Relaxed structures: MgHgGe2As4

A uniaxial stress strained MgHgGe2As4 along [001]. Positive strain is tensile. The atoms and the rest of the lattice relaxed, so that the only stress is the imposed one.

MgHgGe2As4 (I-4), relaxed in BEEF-vdW (VASP):
{"group": "I-4", "cell": {"a": 6.082, "c": 11.478}, "sites": [["As", "8g", 0.2241, 0.2554, 0.3777], ["Ge", "2b", 0, 0, 0.5], ["Ge", "2c", 0, 0.5, 0.25], ["Hg", "2d", 0, 0.5, 0.75], ["Mg", "2a", 0, 0, 0]]}

MgHgGe2As4 (I-4), relaxed in r2SCANh (our DFT code):
{"group": "I-4", "cell": {"a": 5.945, "c": 11.207}, "sites": [["As", "8g", 0.223, 0.2535, 0.3769], ["Ge", "2b", 0, 0, 0.5], ["Ge", "2c", 0, 0.5, 0.25], ["Hg", "2d", 0, 0.5, 0.75], ["Mg", "2a", 0, 0, 0]]}

MgHgGe2As4 (I-4), relaxed in vdW-DF2 (SIESTA):
{"group": "I-4", "cell": {"a": 6.225, "c": 11.847}, "sites": [["As", "8g", 0.2289, 0.2567, 0.378], ["Ge", "2b", 0, 0, 0.5], ["Ge", "2c", 0, 0.5, 0.25], ["Hg", "2d", 0, 0.5, 0.75], ["Mg", "2a", 0, 0, 0]]}

MgHgGe2As4 (I-4), -2.4% uniaxial strain along [001], relaxed in r2SCAN (our DFT code):
{"group": "I-4", "cell": {"a": 6.014, "c": 10.969}, "sites": [["As", "8g", 0.2226, 0.2536, 0.3773], ["Ge", "2b", 0, 0, 0.5], ["Ge", "2c", 0, 0.5, 0.25], ["Hg", "2d", 0, 0.5, 0.75], ["Mg", "2a", 0, 0, 0]]}

MgHgGe2As4 (I-4), -2.4% uniaxial strain along [001], relaxed in PBEsol (our DFT code):
{"group": "I-4", "cell": {"a": 5.999, "c": 10.96}, "sites": [["As", "8g", 0.2246, 0.2523, 0.3767], ["Ge", "2b", 0, 0, 0.5], ["Ge", "2c", 0, 0.5, 0.25], ["Hg", "2d", 0, 0.5, 0.75], ["Mg", "2a", 0, 0, 0]]}

MgHgGe2As4 (I-4), -2.4% uniaxial strain along [001], relaxed in r2SCANh (our DFT code):
{"group": "I-4", "cell": {"a": 5.996, "c": 10.938}, "sites": [["As", "8g", 0.2223, 0.2534, 0.3772], ["Ge", "2b", 0, 0, 0.5], ["Ge", "2c", 0, 0.5, 0.25], ["Hg", "2d", 0, 0.5, 0.75], ["Mg", "2a", 0, 0, 0]]}

MgHgGe2As4 (I-4), -2.4% uniaxial strain along [001], relaxed in HSE06 (our DFT code):
{"group": "I-4", "cell": {"a": 6.01, "c": 10.989}, "sites": [["As", "8g", 0.2226, 0.2531, 0.3771], ["Ge", "2b", 0, 0, 0.5], ["Ge", "2c", 0, 0.5, 0.25], ["Hg", "2d", 0, 0.5, 0.75], ["Mg", "2a", 0, 0, 0]]}

MgHgGe2As4 (I-4), -1.2% uniaxial strain along [001], relaxed in r2SCAN (our DFT code):
{"group": "I-4", "cell": {"a": 5.988, "c": 11.104}, "sites": [["As", "8g", 0.223, 0.2536, 0.3771], ["Ge", "2b", 0, 0, 0.5], ["Ge", "2c", 0, 0.5, 0.25], ["Hg", "2d", 0, 0.5, 0.75], ["Mg", "2a", 0, 0, 0]]}

MgHgGe2As4 (I-4), -1.2% uniaxial strain along [001], relaxed in PBEsol (our DFT code):
{"group": "I-4", "cell": {"a": 5.973, "c": 11.094}, "sites": [["As", "8g", 0.2249, 0.2523, 0.3766], ["Ge", "2b", 0, 0, 0.5], ["Ge", "2c", 0, 0.5, 0.25], ["Hg", "2d", 0, 0.5, 0.75], ["Mg", "2a", 0, 0, 0]]}

MgHgGe2As4 (I-4), -1.2% uniaxial strain along [001], relaxed in r2SCANh (our DFT code):
{"group": "I-4", "cell": {"a": 5.97, "c": 11.073}, "sites": [["As", "8g", 0.2226, 0.2534, 0.3771], ["Ge", "2b", 0, 0, 0.5], ["Ge", "2c", 0, 0.5, 0.25], ["Hg", "2d", 0, 0.5, 0.75], ["Mg", "2a", 0, 0, 0]]}

MgHgGe2As4 (I-4), -1.2% uniaxial strain along [001], relaxed in HSE06 (our DFT code):
{"group": "I-4", "cell": {"a": 5.984, "c": 11.124}, "sites": [["As", "8g", 0.223, 0.2531, 0.3769], ["Ge", "2b", 0, 0, 0.5], ["Ge", "2c", 0, 0.5, 0.25], ["Hg", "2d", 0, 0.5, 0.75], ["Mg", "2a", 0, 0, 0]]}

MgHgGe2As4 (I-4), +1.2% uniaxial strain along [001], relaxed in r2SCAN (our DFT code):
{"group": "I-4", "cell": {"a": 5.938, "c": 11.373}, "sites": [["As", "8g", 0.2237, 0.2537, 0.3768], ["Ge", "2b", 0, 0, 0.5], ["Ge", "2c", 0, 0.5, 0.25], ["Hg", "2d", 0, 0.5, 0.75], ["Mg", "2a", 0, 0, 0]]}

MgHgGe2As4 (I-4), +1.2% uniaxial strain along [001], relaxed in PBEsol (our DFT code):
{"group": "I-4", "cell": {"a": 5.922, "c": 11.364}, "sites": [["As", "8g", 0.2255, 0.2525, 0.3763], ["Ge", "2b", 0, 0, 0.5], ["Ge", "2c", 0, 0.5, 0.25], ["Hg", "2d", 0, 0.5, 0.75], ["Mg", "2a", 0, 0, 0]]}

MgHgGe2As4 (I-4), +1.2% uniaxial strain along [001], relaxed in r2SCANh (our DFT code):
{"group": "I-4", "cell": {"a": 5.921, "c": 11.342}, "sites": [["As", "8g", 0.2233, 0.2535, 0.3767], ["Ge", "2b", 0, 0, 0.5], ["Ge", "2c", 0, 0.5, 0.25], ["Hg", "2d", 0, 0.5, 0.75], ["Mg", "2a", 0, 0, 0]]}

MgHgGe2As4 (I-4), +1.2% uniaxial strain along [001], relaxed in HSE06 (our DFT code):
{"group": "I-4", "cell": {"a": 5.935, "c": 11.394}, "sites": [["As", "8g", 0.2236, 0.2532, 0.3766], ["Ge", "2b", 0, 0, 0.5], ["Ge", "2c", 0, 0.5, 0.25], ["Hg", "2d", 0, 0.5, 0.75], ["Mg", "2a", 0, 0, 0]]}

MgHgGe2As4 (I-4), +2.4% uniaxial strain along [001], relaxed in r2SCAN (our DFT code):
{"group": "I-4", "cell": {"a": 5.914, "c": 11.508}, "sites": [["As", "8g", 0.2241, 0.2538, 0.3767], ["Ge", "2b", 0, 0, 0.5], ["Ge", "2c", 0, 0.5, 0.25], ["Hg", "2d", 0, 0.5, 0.75], ["Mg", "2a", 0, 0, 0]]}

MgHgGe2As4 (I-4), +2.4% uniaxial strain along [001], relaxed in PBEsol (our DFT code):
{"group": "I-4", "cell": {"a": 5.897, "c": 11.499}, "sites": [["As", "8g", 0.2259, 0.2525, 0.3761], ["Ge", "2b", 0, 0, 0.5], ["Ge", "2c", 0, 0.5, 0.25], ["Hg", "2d", 0, 0.5, 0.75], ["Mg", "2a", 0, 0, 0]]}

MgHgGe2As4 (I-4), +2.4% uniaxial strain along [001], relaxed in BEEF-vdW (VASP):
{"group": "I-4", "cell": {"a": 6.033, "c": 11.754}, "sites": [["As", "8g", 0.2249, 0.2554, 0.3774], ["Ge", "2b", 0, 0, 0.5], ["Ge", "2c", 0, 0.5, 0.25], ["Hg", "2d", 0, 0.5, 0.75], ["Mg", "2a", 0, 0, 0]]}

MgHgGe2As4 (I-4), +2.4% uniaxial strain along [001], relaxed in r2SCANh (our DFT code):
{"group": "I-4", "cell": {"a": 5.897, "c": 11.476}, "sites": [["As", "8g", 0.2237, 0.2536, 0.3766], ["Ge", "2b", 0, 0, 0.5], ["Ge", "2c", 0, 0.5, 0.25], ["Hg", "2d", 0, 0.5, 0.75], ["Mg", "2a", 0, 0, 0]]}

MgHgGe2As4 (I-4), +2.4% uniaxial strain along [001], relaxed in HSE06 (our DFT code):
{"group": "I-4", "cell": {"a": 5.912, "c": 11.529}, "sites": [["As", "8g", 0.224, 0.2533, 0.3765], ["Ge", "2b", 0, 0, 0.5], ["Ge", "2c", 0, 0.5, 0.25], ["Hg", "2d", 0, 0.5, 0.75], ["Mg", "2a", 0, 0, 0]]}

MgHgGe2As4 (I-4), +2.4% uniaxial strain along [001], relaxed in vdW-DF2 (SIESTA):
{"group": "I-4", "cell": {"a": 6.178, "c": 12.132}, "sites": [["As", "8g", 0.2299, 0.2567, 0.3778], ["Ge", "2b", 0, 0, 0.5], ["Ge", "2c", 0, 0.5, 0.25], ["Hg", "2d", 0, 0.5, 0.75], ["Mg", "2a", 0, 0, 0]]}

MgHgGe2As4 (I-4), +2.4% uniaxial strain along [001], other dimensions held, relaxed in r2SCAN (our DFT code):
{"group": "I-4", "cell": {"a": 5.963, "c": 11.508}, "sites": [["As", "8g", 0.2235, 0.2535, 0.3766], ["Ge", "2b", 0, 0, 0.5], ["Ge", "2c", 0, 0.5, 0.25], ["Hg", "2d", 0, 0.5, 0.75], ["Mg", "2a", 0, 0, 0]]}

MgHgGe2As4 (I-4), +2.4% uniaxial strain along [001], other dimensions held, relaxed in PBEsol (our DFT code):
{"group": "I-4", "cell": {"a": 5.947, "c": 11.499}, "sites": [["As", "8g", 0.2253, 0.2522, 0.3761], ["Ge", "2b", 0, 0, 0.5], ["Ge", "2c", 0, 0.5, 0.25], ["Hg", "2d", 0, 0.5, 0.75], ["Mg", "2a", 0, 0, 0]]}

MgHgGe2As4 (I-4), +2.4% uniaxial strain along [001], other dimensions held, relaxed in r2SCANh (our DFT code):
{"group": "I-4", "cell": {"a": 5.945, "c": 11.476}, "sites": [["As", "8g", 0.2231, 0.2533, 0.3766], ["Ge", "2b", 0, 0, 0.5], ["Ge", "2c", 0, 0.5, 0.25], ["Hg", "2d", 0, 0.5, 0.75], ["Mg", "2a", 0, 0, 0]]}

MgHgGe2As4 (I-4), +2.4% uniaxial strain along [001], other dimensions held, relaxed in HSE06 (our DFT code):
{"group": "I-4", "cell": {"a": 5.959, "c": 11.529}, "sites": [["As", "8g", 0.2234, 0.253, 0.3764], ["Ge", "2b", 0, 0, 0.5], ["Ge", "2c", 0, 0.5, 0.25], ["Hg", "2d", 0, 0.5, 0.75], ["Mg", "2a", 0, 0, 0]]}
